Relaxed structures: Li2CoCl4

A uniaxial stress strained Li2CoCl4 along [100]. Positive strain is tensile. Indices refer to the conventional cell of the ordered crystal (Cmmm). The atoms and the rest of the lattice relaxed, so that the only stress is the imposed one.

Li2CoCl4 (Cmmm), spin-polarized, relaxed in r2SCAN (GPAW):
{"group": "Cmmm", "cell": {"a": 7.249, "b": 10.374, "c": 3.498}, "sites": [["Cl", "4h", 0.2322, 0, 0.5], ["Cl", "4i", 0, 0.2376, 0], ["Co", "2a", 0, 0, 0], ["Li", "4f", 0.25, 0.25, 0.5]]}

Li2CoCl4 (Cmmm), spin-polarized, relaxed in PBE (SIESTA):
{"group": "Cmmm", "cell": {"a": 7.329, "b": 10.31, "c": 3.634}, "sites": [["Cl", "4h", 0.2256, 0, 0.5], ["Cl", "4i", 0, 0.2383, 0], ["Co", "2a", 0, 0, 0], ["Li", "4f", 0.25, 0.25, 0.5]]}

Li2CoCl4 (Cmmm), +1.6% uniaxial strain along [100], spin-polarized, relaxed in PBEsol (VASP) (doubtful):
{"group": "Cmmm", "cell": {"a": 7.269, "b": 9.989, "c": 3.556}, "sites": [["Cl", "4h", 0.2237, 0, 0.5], ["Cl", "4i", 0, 0.2403, 0], ["Co", "2a", 0, 0, 0], ["Li", "4f", 0.25, 0.25, 0.5]]}

Li2CoCl4 (Cmmm), +1.6% uniaxial strain along [100], spin-polarized, relaxed in r2SCAN (GPAW):
{"group": "Cmmm", "cell": {"a": 7.364, "b": 10.321, "c": 3.493}, "sites": [["Cl", "4h", 0.2291, 0, 0.5], ["Cl", "4i", 0, 0.2387, 0], ["Co", "2a", 0, 0, 0], ["Li", "4f", 0.25, 0.25, 0.5]]}

Li2CoCl4 (Cmmm), +1.6% uniaxial strain along [100], spin-polarized, relaxed in PBE (SIESTA):
{"group": "Cmmm", "cell": {"a": 7.447, "b": 10.263, "c": 3.629}, "sites": [["Cl", "4h", 0.2227, 0, 0.5], ["Cl", "4i", 0, 0.2392, 0], ["Co", "2a", 0, 0, 0], ["Li", "4f", 0.25, 0.25, 0.5]]}

Li2CoCl4 (Cmmm), +1.6% uniaxial strain along [100], other dimensions held, spin-polarized, relaxed in PBEsol (VASP) (doubtful):
{"group": "Cmmm", "cell": {"a": 7.269, "b": 10.035, "c": 3.561}, "sites": [["Cl", "4h", 0.2235, 0, 0.5], ["Cl", "4i", 0, 0.2395, 0], ["Co", "2a", 0, 0, 0], ["Li", "4f", 0.25, 0.25, 0.5]]}

Li2CoCl4 (Cmmm), +1.6% uniaxial strain along [100], other dimensions held, spin-polarized, relaxed in PBE (SIESTA):
{"group": "Cmmm", "cell": {"a": 7.447, "b": 10.311, "c": 3.634}, "sites": [["Cl", "4h", 0.2226, 0, 0.5], ["Cl", "4i", 0, 0.2384, 0], ["Co", "2a", 0, 0, 0], ["Li", "4f", 0.25, 0.25, 0.5]]}
